Relaxed structures: TaMo3As4

Shear strain was applied to TaMo3As4 between [001] and [010]. The strain is the decrease of the right angle between them, in hundredths of a radian. Indices refer to the conventional cell of the ordered crystal (Cmc21). Only the atoms relaxed in the strained cells.

TaMo3As4 (Cmc21), relaxed in r2SCAN (VASP):
{"group": "Cmc2_1", "cell": {"a": 6.866, "b": 12.793, "c": 6.087}, "sites": [["As", "4a", 0, 0.1634, 0.189], ["As", "4a", 0, 0.3391, 0.696], ["As", "8b", 0.2444, 0.4094, 0.3094], ["Mo", "4a", 0, 0.4666, 0.0145], ["Mo", "8b", 0.2445, 0.2157, 0.4858], ["Ta", "4a", 0, 0.0345, 0.5101]]}

TaMo3As4 (Cmc21), relaxed in PBE (GPAW):
{"group": "Cmc2_1", "cell": {"a": 6.862, "b": 12.922, "c": 6.079}, "sites": [["As", "4a", 0, 0.163, 0.1868], ["As", "4a", 0, 0.3399, 0.695], ["As", "8b", 0.2439, 0.4083, 0.3109], ["Mo", "4a", 0, 0.4673, 0.0137], ["Mo", "8b", 0.244, 0.2164, 0.4866], ["Ta", "4a", 0, 0.034, 0.5096]]}

TaMo3As4 (Cmc21), +2.25% shear strain between [001] and [010], relaxed in r2SCAN (VASP):
{"group": "Cm", "cell": {"a": 12.793, "b": 6.867, "c": 6.088, "beta": 91.29}, "sites": [["As", "2a", 0.1605, 0.5, 0.8038], ["As", "2a", 0.1627, 0, 0.8119], ["As", "2a", 0.3358, 0.5, 0.3103], ["As", "2a", 0.3385, 0, 0.3042], ["As", "4b", 0.0913, 0.2554, 0.1903], ["As", "4b", 0.4102, 0.244, 0.6909], ["Mo", "2a", 0.0331, 0.5, 0.4829], ["Mo", "2a", 0.4662, 0, 0.9881], ["Mo", "4b", 0.2159, 0.244, 0.5163], ["Mo", "4b", 0.2846, 0.2553, 0.0121], ["Ta", "2a", 0.0341, 0, 0.4878], ["Ta", "2a", 0.4651, 0.5, 0.9917]]}

TaMo3As4 (Cmc21), +2.25% shear strain between [001] and [010], relaxed in PBE (GPAW):
{"group": "Cm", "cell": {"a": 12.922, "b": 6.862, "c": 6.079, "beta": 91.29}, "sites": [["As", "2a", 0.1595, 0.5, 0.8051], ["As", "2a", 0.1622, 0, 0.8141], ["As", "2a", 0.3363, 0.5, 0.3126], ["As", "2a", 0.3392, 0, 0.305], ["As", "4b", 0.0925, 0.2557, 0.1886], ["As", "4b", 0.4092, 0.2436, 0.6894], ["Mo", "2a", 0.0324, 0.5, 0.4835], ["Mo", "2a", 0.4669, 0, 0.989], ["Mo", "4b", 0.2166, 0.2438, 0.5157], ["Mo", "4b", 0.2839, 0.2557, 0.0113], ["Ta", "2a", 0.0335, 0, 0.4883], ["Ta", "2a", 0.4655, 0.5, 0.9923]]}

TaMo3As4 (Cmc21), +4.5% shear strain between [001] and [010], relaxed in r2SCAN (VASP):
{"group": "Cm", "cell": {"a": 12.795, "b": 6.867, "c": 6.089, "beta": 92.58}, "sites": [["As", "2a", 0.1602, 0.5, 0.8038], ["As", "2a", 0.162, 0, 0.813], ["As", "2a", 0.335, 0.5, 0.3098], ["As", "2a", 0.3379, 0, 0.3048], ["As", "4b", 0.092, 0.2551, 0.1895], ["As", "4b", 0.4111, 0.2437, 0.6909], ["Mo", "2a", 0.033, 0.5, 0.4803], ["Mo", "2a", 0.4657, 0, 0.9905], ["Mo", "4b", 0.216, 0.2436, 0.5186], ["Mo", "4b", 0.2849, 0.2547, 0.0104], ["Ta", "2a", 0.0339, 0, 0.4856], ["Ta", "2a", 0.4644, 0.5, 0.9933]]}

TaMo3As4 (Cmc21), +4.5% shear strain between [001] and [010], relaxed in PBE (GPAW):
{"group": "Cm", "cell": {"a": 12.925, "b": 6.862, "c": 6.08, "beta": 92.58}, "sites": [["As", "2a", 0.159, 0.5, 0.8053], ["As", "2a", 0.1615, 0, 0.8153], ["As", "2a", 0.3354, 0.5, 0.3123], ["As", "2a", 0.3384, 0, 0.3053], ["As", "4b", 0.0932, 0.2554, 0.1878], ["As", "4b", 0.4101, 0.2433, 0.6894], ["Mo", "2a", 0.0323, 0.5, 0.4807], ["Mo", "2a", 0.4664, 0, 0.9917], ["Mo", "4b", 0.2168, 0.2436, 0.518], ["Mo", "4b", 0.2843, 0.2556, 0.0094], ["Ta", "2a", 0.0333, 0, 0.4861], ["Ta", "2a", 0.4649, 0.5, 0.994]]}

TaMo3As4 (Cmc21), +6.75% shear strain between [001] and [010], relaxed in r2SCAN (VASP):
{"group": "Cm", "cell": {"a": 12.799, "b": 6.867, "c": 6.091, "beta": 93.87}, "sites": [["As", "2a", 0.16, 0.5, 0.8038], ["As", "2a", 0.1613, 0, 0.8143], ["As", "2a", 0.3342, 0.5, 0.3096], ["As", "2a", 0.3372, 0, 0.3057], ["As", "4b", 0.0926, 0.2548, 0.1885], ["As", "4b", 0.412, 0.2434, 0.6907], ["Mo", "2a", 0.0329, 0.5, 0.4778], ["Mo", "2a", 0.4649, 0, 0.9928], ["Mo", "4b", 0.2161, 0.2432, 0.5208], ["Mo", "4b", 0.2853, 0.2541, 0.009], ["Ta", "2a", 0.0337, 0, 0.4832], ["Ta", "2a", 0.4637, 0.5, 0.9947]]}

TaMo3As4 (Cmc21), +6.75% shear strain between [001] and [010], relaxed in PBE (GPAW):
{"group": "Cm", "cell": {"a": 12.929, "b": 6.862, "c": 6.082, "beta": 93.87}, "sites": [["As", "2a", 0.1586, 0.5, 0.8055], ["As", "2a", 0.1609, 0, 0.8166], ["As", "2a", 0.3346, 0.5, 0.3124], ["As", "2a", 0.3375, 0, 0.3057], ["As", "4b", 0.0939, 0.2551, 0.1868], ["As", "4b", 0.4112, 0.243, 0.6892], ["Mo", "2a", 0.0321, 0.5, 0.4779], ["Mo", "2a", 0.4657, 0, 0.9942], ["Mo", "4b", 0.2168, 0.2432, 0.5204], ["Mo", "4b", 0.2847, 0.2555, 0.0078], ["Ta", "2a", 0.0331, 0, 0.4838], ["Ta", "2a", 0.4641, 0.5, 0.9955]]}
